Relaxed structures: NiTa2O6

In NiTa2O6, one Ta atom in 8 was replaced by Zn or Ga. All runs used one cell of 36 atoms, in which the atoms and the lattice relaxed.

Zn substituting for Ta in NiTa2O6 (P42/mnm), 1 in 8, spin-polarized, relaxed in r2SCAN (VASP):
36
Lattice="-4.6542 4.6542 0 -4.7146 -4.7146 0 4.6844 0.0302 9.0378" pbc="T T T"
O -3.261 -3.261 0.018
O -1.453 -1.453 0.018
Ni 0 0 0.034
O -0.928 0.928 1.392
O -3.726 3.726 1.392
O -3.765 -0.95 1.518
O -5.604 0.889 1.518
Ta -2.327 2.327 1.533
Ta -2.357 -2.357 1.626
O -6.094 -1.44 2.972
Ta -4.684 -0.03 2.976
Zn 0 0 2.962
O -3.275 1.379 2.972
O -3.247 -3.247 3.078
O -1.467 -1.467 3.078
Ni -2.357 -2.357 4.518
O -3.79 -0.924 4.532
O -5.579 0.864 4.532
O 0.981 -0.981 4.584
O -0.981 0.981 4.584
Ni -2.327 2.327 4.565
Ta 0 0 5.881
O -1.449 -1.449 6.004
Ta -4.684 -0.03 6.038
O 1.449 1.449 6.004
O -3.282 1.372 6.083
O -1.372 3.282 6.083
Ta -2.357 -2.357 7.546
O 0.916 -0.916 7.462
O -0.916 0.916 7.462
O -0.934 -3.78 7.577
O -3.78 -0.934 7.577
Ta -2.327 2.327 7.581
O -1.445 -1.445 8.998
Ni 0 0 8.983
O 1.445 1.445 8.998

Zn substituting for Ta in NiTa2O6 (P42/mnm), 1 in 8, spin-polarized, relaxed in PBEsol (VASP):
36
Lattice="-4.6427 4.6427 0 -4.7043 -4.7043 0 4.6735 0.0308 8.9861" pbc="T T T"
O -3.261 -3.261 0.018
O -1.443 -1.443 0.018
Ni 0 0 0.031
O -0.928 0.928 1.378
O -3.715 3.715 1.378
O -3.759 -0.946 1.489
O -5.588 0.884 1.489
Ta -2.321 2.321 1.529
Ta -2.352 -2.352 1.616
Zn 0 0 2.949
O -6.078 -1.436 2.968
Ta -4.673 -0.031 2.956
O -3.269 1.374 2.968
O -3.244 -3.244 3.065
O -1.46 -1.46 3.065
Ni -2.352 -2.352 4.493
O -3.773 -0.931 4.503
O -5.574 0.87 4.503
Ni -2.321 2.321 4.536
O 0.993 -0.993 4.569
O -0.993 0.993 4.569
Ta 0 0 5.839
O -1.447 -1.447 5.961
Ta -4.673 -0.031 6.005
O -3.272 1.371 6.042
O 1.447 1.447 5.961
O -1.371 3.272 6.042
O 0.906 -0.906 7.437
O -0.906 0.906 7.437
O -0.932 -3.772 7.535
Ta -2.352 -2.352 7.503
O -3.772 -0.932 7.535
Ta -2.321 2.321 7.533
O -1.432 -1.432 8.945
Ni 0 0 8.937
O 1.432 1.432 8.945
